Relaxed structures: Ga4ScAlAs6

One point defect at a time was put into Ga4ScAlAs6: As vacancy (site 4 of 6); Sc interstitial; H interstitial. The perfect cell has 36 atoms. Its lattice was held, and the atoms relaxed.

Ga4ScAlAs6 (Cm), relaxed in PBE (GPAW):
{"group": "Cm", "cell": {"a": 15.274, "b": 4.1, "c": 9.856, "beta": 105.51}, "sites": [["Al", "2a", 0.0534, 0, 0.6074], ["As", "2a", 0.0129, 0.5, 0.1491], ["As", "2a", 0.0656, 0.5, 0.7527], ["As", "2a", 0.1801, 0, 0.4891], ["As", "2a", 0.2371, 0, 0.1152], ["As", "2a", 0.3496, 0.5, 0.8146], ["As", "2a", 0.4043, 0.5, 0.4295], ["Ga", "2a", 0.1094, 0, 0.2284], ["Ga", "2a", 0.2791, 0.5, 0.5526], ["Ga", "2a", 0.3918, 0, 0.2803], ["Ga", "2a", 0.4456, 0, 0.8826], ["Sc", "2a", 0.2211, 0.5, 0.9485]]}

A neutral As vacancy (site 4 of 6) in Ga4ScAlAs6 (Cm), 36-atom cell, spin-polarized, relaxed in PBE (GPAW):
35
Lattice="-7.637 6.1497 0.0207 7.637 6.1497 -0.0207 2.6103 0 -9.5043" pbc="T T T"
As -1.648 6.197 -8.427
As 5.989 8.152 -8.447
As 2.487 2.075 -8.124
As 2.487 6.125 -8.124
As 2.438 10.249 -8.12
Ga 4.026 4.1 -7.663
Ga 3.703 8.198 -7.359
Ga -3.934 6.152 -7.339
Ga 0.051 10.249 -7.101
Ga 0.276 2.054 -6.807
Ga 0.276 6.146 -6.807
As 7.643 6.107 -5.479
As 0.006 8.242 -5.458
As 0.043 4.1 -5.389
As 4.112 4.1 -5.038
As -3.547 6.156 -4.854
As 4.09 8.193 -4.875
Ga -2.219 4.1 -4.234
Ga 5.404 6.119 -4.243
Ga -2.233 8.23 -4.223
Al 1.902 4.1 -3.729
Al -5.791 6.145 -3.719
Al 1.846 8.204 -3.74
As 1.595 10.249 -2.361
As 1.729 2.049 -2.267
As 1.729 6.15 -2.267
As -1.817 4.1 -1.748
As 5.656 6.127 -1.695
As -1.981 8.222 -1.674
Ga -0.545 2.009 -1.131
Ga -0.545 6.19 -1.131
Ga -0.59 10.249 -1.129
Sc -4.152 4.1 -0.503
Sc 3.398 5.869 -0.162
Sc -4.239 8.48 -0.141

A neutral H interstitial in Ga4ScAlAs6 (Cm), 36-atom cell, relaxed in PBE (GPAW):
37
Lattice="-7.637 6.1497 0.0207 7.637 6.1497 -0.0207 2.6103 0 -9.5043" pbc="T T T"
As -1.775 6.342 -8.481
As 5.862 8.007 -8.501
As 5.805 4.1 -8.168
As 2.388 10.249 -8.054
As 2.322 2.049 -8.045
As 2.322 6.151 -8.045
Ga -3.956 6.175 -7.309
Ga 3.681 8.175 -7.33
Ga 3.558 4.1 -7.201
Ga 0.095 2.034 -6.863
Ga 0.095 6.166 -6.863
Ga 0.199 10.249 -6.776
As -0.059 4.1 -5.43
As 7.605 6.155 -5.401
As -0.032 8.194 -5.38
As 3.991 4.1 -4.754
As -3.605 6.162 -4.82
As 4.032 8.187 -4.84
Ga -2.263 4.1 -4.216
Ga 5.387 6.141 -4.207
Ga -2.25 8.208 -4.187
Al 1.739 4.1 -3.68
Al -5.85 6.144 -3.69
Al 1.787 8.205 -3.711
As 1.513 2.033 -2.362
As 1.513 6.166 -2.362
As 1.658 10.249 -2.314
As -1.933 4.1 -1.71
As 5.803 6.146 -1.731
As -1.834 8.203 -1.71
H 3.661 4.1 -1.533
Ga -0.609 2.066 -1.083
Ga -0.609 6.134 -1.083
Ga -0.53 10.249 -1.105
Sc 3.441 5.822 -0.614
Sc -4.196 8.527 -0.593
Sc -4.208 4.1 -0.345
